Relaxed structures: La6PSb5

In La6PSb5, a fraction x of the La atoms was replaced by Y. Every composition used one cell of 12 atoms with 6 of these sites, and the atoms and the lattice relaxed.

La6PSb5 (C2/m), relaxed in PBEsol (VASP):
{"group": "C2/m", "cell": {"a": 7.811, "b": 13.511, "c": 7.801, "beta": 109.48}, "sites": [["La", "4i", 0.2383, 0.5, 0.2555], ["La", "8j", 0.2403, 0.34, 0.7414], ["P", "2d", 0, 0.5, 0.5], ["Sb", "2a", 0, 0, 0], ["Sb", "4g", 0, 0.3284, 0], ["Sb", "4h", 0, 0.1659, 0.5]]}

La4Y2PSb5 (P-1), relaxed in PBEsol (VASP):
{"group": "P-1", "cell": {"a": 7.658, "b": 7.668, "c": 7.669, "alpha": 80.56, "beta": 60.08, "gamma": 70.57}, "sites": [["La", "2i", 0.1006, 0.7413, 0.3215], ["La", "2i", 0.2583, 0.2553, 0.0078], ["P", "1e", 0.5, 0.5, 0], ["Sb", "1a", 0, 0, 0], ["Sb", "2i", 0.1816, 0.496, 0.6615], ["Sb", "2i", 0.3375, 0.9984, 0.3503], ["Y", "2i", 0.416, 0.7401, 0.6863]]}

La3Y3PSb5 (P1), relaxed in PBEsol (VASP):
12
Lattice="3.8012 -6.572 0.0054 3.8058 6.5747 -0.0017 -2.5347 -0.0048 7.1609" pbc="T T T"
La 4.97 0.02 1.833
La 1.323 -2.082 1.85
Y 1.323 2.067 1.87
Sb 2.562 -4.348 3.631
P 2.562 0.044 3.617
Sb 2.482 4.301 3.594
Y 3.757 -2.062 5.309
La 0.114 -0.042 5.34
Y 3.734 2.094 5.294
Sb 1.328 -2.363 7.141
Sb 5.047 0.049 7.127
Sb 1.233 2.303 7.126

LaY5PSb5 (Cm), relaxed in PBEsol (VASP):
{"group": "Cm", "cell": {"a": 7.465, "b": 12.923, "c": 7.449, "beta": 109.47}, "sites": [["La", "2a", 0.2627, 0, 0.7471], ["P", "2a", 0.0054, 0.5, 0.497], ["Sb", "2a", 0.4922, 0.5, 0.0032], ["Sb", "4b", 0.0063, 0.3237, 0.0057], ["Sb", "4b", 0.4946, 0.3308, 0.494], ["Y", "2a", 0.2356, 0.5, 0.2565], ["Y", "4b", 0.239, 0.3403, 0.7385], ["Y", "4b", 0.2622, 0.1559, 0.2599]]}

Y6PSb5 (C2/m), relaxed in PBEsol (VASP):
{"group": "C2/m", "cell": {"a": 7.405, "b": 12.795, "c": 7.379, "beta": 109.48}, "sites": [["P", "2d", 0, 0.5, 0.5], ["Sb", "2a", 0, 0, 0], ["Sb", "4g", 0, 0.327, 0], ["Sb", "4h", 0, 0.1654, 0.5], ["Y", "4i", 0.2351, 0.5, 0.2546], ["Y", "8j", 0.2379, 0.3413, 0.739]]}
